Cubic ZrWMo2 from first principles

This crystal was built from TiWMo2 (Fm-3m) by replacing Ti by Zr.

PBEsol: plane-wave DFT (VASP), gave the structure
PET-MAD-S 1.6: machine-learned potential, relaxed for itself
LAK: meta-GGA DFT (VASP), relaxed for itself
PBE: plane-wave DFT (GPAW), relaxed for itself

Computing times, on virtual CPUs of a shared server
Method | k-points | One run
PBEsol (VASP) | 11×11×11 | not given
PBE (GPAW) | 11×11×11 | 78 s on 2 CPUs
LAK (VASP) | 11×11×11 | not given
PET-MAD-S 1.6 | n/a | under 1 s on 1 CPU
One run is the wall time to compute the 4-atom cell from scratch, at fixed geometry with those k-points, plus any analysis of its bands, orbitals and charges, which differs between methods.

The density of states is a broadened average over interpolated bands, and can be 20% or more from the value at the Fermi level itself. The Fermi velocity is from interpolated bands, which at times puts it 10 to 20% too low.

The crystal is cubic, Fm-3m (No. 225), with a = 6.413 Å. Its sites are Zr 4b (0, 0, 1/2); Mo 8c (1/4, 1/4, 1/4); W 4a (0, 0, 0).

Formation energy (eV/atom): PBEsol gives −0.035, PET-MAD-S 1.6 gives −0.004, LAK gives 0.041, PBE gives −0.027
Volume per atom (Å³): PBEsol gives 16.49, PET-MAD-S 1.6 gives 17.01, LAK gives 17.52, PBE gives 16.97
Bulk modulus (GPa): PBEsol gives 233, PET-MAD-S 1.6 gives 172
Density of states at E_F (states/eV per atom): PBEsol gives 0.74, LAK gives 0.83, PBE gives 0.78
Shear modulus (GPa): PBEsol gives 82, PET-MAD-S 1.6 gives 66
Debye temperature from elasticity (K): PBEsol gives 347, PET-MAD-S 1.6 gives 312
Highest phonon at Γ (cm⁻¹): PBEsol gives 254, PET-MAD-S 1.6 gives 222
Mean Fermi velocity (10⁵ m/s): PBEsol gives 6.5, LAK gives 5.8, PBE gives 6.2

It has no band gap in PBEsol.

At 0 K, PBEsol finds no imaginary vibration at the zone centre.